Crystal record: TaRuRhGa (F-43m)

TaRuRhGa was built from ZrRuRhGa (F-43m) by replacing Zr by Ta.

r2SCAN: meta-GGA DFT (our DFT code), gave the structure
HSE06: hybrid DFT (our DFT code), relaxed for itself
PBEsol: plane-wave DFT (VASP), relaxed for itself

Computing times, on virtual CPUs of a shared Intel Xeon server
Method | k-points | One run
r2SCAN (our DFT code) | 10×10×10 | 57 s on 1 CPU
r2SCAN (VASP) | 10×10×10 | not given
PBEsol (VASP) | 10×10×10 | not given
TPSS (VASP) | 10×10×10 | not given
MS0 (VASP) | 10×10×10 | not given
HSE06 (our DFT code) | 8×8×8 | 78 s on 2 CPUs
HISS (our DFT code) | 8×8×8 | 74 s on 2 CPUs
RPA@r2SCAN (VASP) | n/a | not given
PBEsol+DMFT (w2dynamics) | 16×16×16 | not given
One run is the wall time to compute the 4-atom cell from scratch, at fixed geometry with those k-points, plus any analysis of its bands, orbitals and charges, which differs between methods. The RPA's time for a cell covers about twenty starts of its program, on the primitive cell and several k-meshes, which count as one run. DMFT's k-points and times are for primitive cells, which can have fewer atoms, and one run covers its bands and all the iterations of its loop.

A machine-learned potential finds that this structure, once disturbed, distorts and gains at least 41 meV per atom. The Fermi velocity is from interpolated bands, which at times puts it 10 to 20% too low. HSE06 tends to make a metal's bands too wide and its moments too large, so a GGA is often nearer to measurement. The density of states is a broadened average over interpolated bands, and can be 20% or more from the value at the Fermi level itself.

The crystal is cubic (F-43m). Its primitive cell in JSON:
{"lattice_angstrom": [[-2.1833, 3.0876, 2.1833], [0.0, 0.0, 4.3666], [2.1833, 3.0876, 2.1833]], "species": ["Ga", "Ta", "Ru", "Rh"], "fractional": [[0.5, 0.5, 0.5], [0.0, 0.0, 0.0], [0.75, 0.75, 0.75], [0.25, 0.25, 0.25]]}

Property | Method and value
Formation energy (eV/atom) | r2SCAN gives −0.576, HSE06 gives −0.727, PBEsol gives −0.512
Volume per atom (Å³) | r2SCAN gives 14.72, HSE06 gives 14.62, PBEsol gives 14.55
Density of states at E_F (states/eV per atom) | r2SCAN gives 0.92, HSE06 gives 0.73, PBEsol gives 0.95
Highest phonon at Γ (cm⁻¹) | r2SCAN gives 188, HSE06 gives 191, PBEsol gives 190
Mean Fermi velocity (10⁵ m/s) | r2SCAN gives 2.4, HSE06 gives 3.0, PBEsol gives 2.5

It has no band gap in r2SCAN, and the states at the Fermi level are mainly Rh d and Ru d. It has none in HSE06 or HISS either. Dynamical mean-field theory (PBEsol+DMFT in w2dynamics; U = 4.5 eV and J = 0.67 eV on Rh d; U = 4.7 eV and J = 0.62 eV on Ru d) describes the paramagnet at 600 K. Such results depend on U and J. The paramagnet is a Fermi liquid. It has a mass enhancement of 1.1 and no large unscreened d moment.

At 0 K, r2SCAN finds no imaginary vibration at the zone centre, though LDA in our DFT code finds it unstable against strain. The RPA's numerical error is about 5 meV per atom in a crystal with a clear gap and 15 in one without, or at times three times that, so it doesn't resolve smaller differences. In RPA@r2SCAN (VASP), at the r2SCAN geometry, this crystal's formation energy from the elements is −0.559 eV/atom.